Relaxed structures: TiNiSi4

Hydrostatic pressure was applied to TiNiSi4. The atoms and the lattice relaxed at each pressure.

TiNiSi4 (Amm2), unstable to distortion according to a learned potential, relaxed in r2SCAN (VASP):
{"group": "Amm2", "cell": {"a": 3.583, "b": 3.534, "c": 12.543}, "sites": [["Ni", "2a", 0, 0, 0.8904], ["Si", "2a", 0, 0, 0.2584], ["Si", "2a", 0, 0, 0.5569], ["Si", "2b", 0.5, 0, 0.4289], ["Si", "2b", 0.5, 0, 0.7612], ["Ti", "2b", 0.5, 0, 0.1042]]}

TiNiSi4 (Amm2), at 2.5 GPa, relaxed in r2SCAN (VASP):
{"group": "Amm2", "cell": {"a": 3.57, "b": 3.515, "c": 12.401}, "sites": [["Ni", "2a", 0, 0, 0.8924], ["Si", "2a", 0, 0, 0.2582], ["Si", "2a", 0, 0, 0.5575], ["Si", "2b", 0.5, 0, 0.4281], ["Si", "2b", 0.5, 0, 0.7611], ["Ti", "2b", 0.5, 0, 0.1028]]}

TiNiSi4 (Amm2), at 2.5 GPa, relaxed in PBEsol (VASP):
{"group": "Amm2", "cell": {"a": 3.577, "b": 3.499, "c": 12.299}, "sites": [["Ni", "2a", 0, 0, 0.8936], ["Si", "2a", 0, 0, 0.2565], ["Si", "2a", 0, 0, 0.5601], ["Si", "2b", 0.5, 0, 0.428], ["Si", "2b", 0.5, 0, 0.7602], ["Ti", "2b", 0.5, 0, 0.1016]]}

TiNiSi4 (Amm2), at 5 GPa, relaxed in r2SCAN (VASP):
{"group": "Amm2", "cell": {"a": 3.557, "b": 3.497, "c": 12.285}, "sites": [["Ni", "2a", 0, 0, 0.8938], ["Si", "2a", 0, 0, 0.2579], ["Si", "2a", 0, 0, 0.5581], ["Si", "2b", 0.5, 0, 0.4275], ["Si", "2b", 0.5, 0, 0.7609], ["Ti", "2b", 0.5, 0, 0.1018]]}

TiNiSi4 (Amm2), at 5 GPa, relaxed in PBEsol (VASP):
{"group": "Amm2", "cell": {"a": 3.565, "b": 3.481, "c": 12.191}, "sites": [["Ni", "2a", 0, 0, 0.8948], ["Si", "2a", 0, 0, 0.2562], ["Si", "2a", 0, 0, 0.5607], ["Si", "2b", 0.5, 0, 0.4275], ["Si", "2b", 0.5, 0, 0.7601], ["Ti", "2b", 0.5, 0, 0.1007]]}

TiNiSi4 (Amm2), at 7.5 GPa, relaxed in r2SCAN (VASP):
{"group": "Amm2", "cell": {"a": 3.545, "b": 3.48, "c": 12.178}, "sites": [["Ni", "2a", 0, 0, 0.895], ["Si", "2a", 0, 0, 0.2577], ["Si", "2a", 0, 0, 0.5587], ["Si", "2b", 0.5, 0, 0.427], ["Si", "2b", 0.5, 0, 0.7607], ["Ti", "2b", 0.5, 0, 0.1009]]}

TiNiSi4 (Amm2), at 7.5 GPa, relaxed in PBEsol (VASP):
{"group": "Amm2", "cell": {"a": 3.554, "b": 3.465, "c": 12.091}, "sites": [["Ni", "2a", 0, 0, 0.8959], ["Si", "2a", 0, 0, 0.256], ["Si", "2a", 0, 0, 0.5612], ["Si", "2b", 0.5, 0, 0.4271], ["Si", "2b", 0.5, 0, 0.7599], ["Ti", "2b", 0.5, 0, 0.0999]]}
